AlB3N2Sb2 (P3m1)

AlB3N2Sb2 was modelled from AlB3N2P2 (P3m1; itself made from BN by substitution) by replacing P by Sb.

Method
We optimised the atoms and lattice with plane-wave PBEsol in Quantum ESPRESSO, keeping the symmetry. For comparison we relaxed it with the machine-learned potential SevenNet-0.

Computing times, on virtual CPUs of a shared server
Method | k-points | One run
PBEsol (Quantum ESPRESSO) | 13×13×4 | 2 min on 2 CPUs
r2SCAN (VASP) | 13×13×4 | not given
SevenNet-0 | n/a | under 1 s on 1 CPU
One run is the wall time to compute the 8-atom cell from scratch, at fixed geometry with those k-points, plus any analysis of its bands, orbitals and charges, which differs between methods.

A machine-learned potential finds that this structure, once disturbed, distorts and gains at least 285 meV per atom. The density of states is a broadened average over interpolated bands, and can be 20% or more from the value at the Fermi level itself.

Structure
Trigonal, P3m1 (No. 156), with a = 3.325 Å, c = 10.906 Å
B 1b (1/3, 2/3, 0.4969), 1a (0, 0, 0.1982), 1a (0, 0, 0.7899)
N 1a (0, 0, 0.0561), 1b (1/3, 2/3, 0.8293)
Al 1b (1/3, 2/3, 0.0028)
Sb 1b (1/3, 2/3, 0.2949), 1a (0, 0, 0.5817)

Properties
Formation energy (eV/atom): PBEsol gives 0.230, SevenNet-0 gives 0.148
Volume per atom (Å³): PBEsol gives 13.05, SevenNet-0 gives 12.88
Density of states at E_F (states/eV per atom): PBEsol gives 0.16

It has no band gap in PBEsol.

Stability
At 0 K, SevenNet-0 finds it unstable, with imaginary vibration at the zone centre (down to 434i cm⁻¹). In PBEsol it is unstable against its elements.